Relaxed structures: InAl5N6

A uniaxial stress strained InAl5N6 along [100]. Positive strain is tensile. Indices refer to the conventional cell of the ordered crystal (Cm). The atoms and the rest of the lattice relaxed, so that the only stress is the imposed one.

InAl5N6 (Cm), -0.5% uniaxial strain along [100], relaxed in PBEsol (VASP):
{"group": "Cm", "cell": {"a": 16.507, "b": 3.174, "c": 5.124, "beta": 90.27}, "sites": [["Al", "2a", 0.0522, 0.5, 0.5041], ["Al", "2a", 0.2255, 0, 0.5002], ["Al", "2a", 0.2823, 0.5, 0.9986], ["Al", "2a", 0.3888, 0.5, 0.4985], ["Al", "2a", 0.4396, 0, 0.9985], ["In", "2a", 0.1127, 0, 0.0018], ["N", "2a", 0.043, 0.5, 0.8649], ["N", "2a", 0.1119, 0, 0.42], ["N", "2a", 0.2344, 0, 0.8706], ["N", "2a", 0.2782, 0.5, 0.3738], ["N", "2a", 0.3889, 0.5, 0.8747], ["N", "2a", 0.4426, 0, 0.3742]]}

InAl5N6 (Cm), -1% uniaxial strain along [100], relaxed in PBEsol (VASP):
{"group": "Cm", "cell": {"a": 16.424, "b": 3.18, "c": 5.13, "beta": 90.27}, "sites": [["Al", "2a", 0.0605, 0.5, 0.0014], ["Al", "2a", 0.1112, 0, 0.5014], ["Al", "2a", 0.2178, 0, 0.0012], ["Al", "2a", 0.2745, 0.5, 0.4996], ["Al", "2a", 0.4477, 0, 0.4957], ["In", "2a", 0.3875, 0.5, 0.9974], ["N", "2a", 0.0576, 0.5, 0.6261], ["N", "2a", 0.1109, 0, 0.1257], ["N", "2a", 0.222, 0, 0.6265], ["N", "2a", 0.2654, 0.5, 0.1296], ["N", "2a", 0.3883, 0.5, 0.58], ["N", "2a", 0.4568, 0, 0.1354]]}

InAl5N6 (Cm), -1.5% uniaxial strain along [100], relaxed in PBEsol (VASP):
{"group": "Cm", "cell": {"a": 16.341, "b": 3.185, "c": 5.135, "beta": 90.28}, "sites": [["Al", "2a", 0.0605, 0.5, 0.0014], ["Al", "2a", 0.1111, 0, 0.5014], ["Al", "2a", 0.2179, 0, 0.0011], ["Al", "2a", 0.2744, 0.5, 0.4993], ["Al", "2a", 0.4477, 0, 0.4954], ["In", "2a", 0.3876, 0.5, 0.9966], ["N", "2a", 0.0577, 0.5, 0.6265], ["N", "2a", 0.1107, 0, 0.1261], ["N", "2a", 0.2222, 0, 0.6268], ["N", "2a", 0.2652, 0.5, 0.1298], ["N", "2a", 0.3885, 0.5, 0.58], ["N", "2a", 0.4565, 0, 0.1356]]}

InAl5N6 (Cm), -1.5% uniaxial strain along [100], other dimensions held, relaxed in PBEsol (VASP):
{"group": "Cm", "cell": {"a": 16.341, "b": 3.169, "c": 5.119, "beta": 90.26}, "sites": [["Al", "2a", 0.0523, 0.5, 0.5044], ["Al", "2a", 0.2256, 0, 0.5005], ["Al", "2a", 0.2822, 0.5, 0.9989], ["Al", "2a", 0.3889, 0.5, 0.4987], ["Al", "2a", 0.4395, 0, 0.9987], ["In", "2a", 0.1126, 0, 0.0032], ["N", "2a", 0.0433, 0.5, 0.8645], ["N", "2a", 0.1116, 0, 0.4201], ["N", "2a", 0.2347, 0, 0.8702], ["N", "2a", 0.2779, 0.5, 0.3733], ["N", "2a", 0.3892, 0.5, 0.874], ["N", "2a", 0.4424, 0, 0.3736]]}
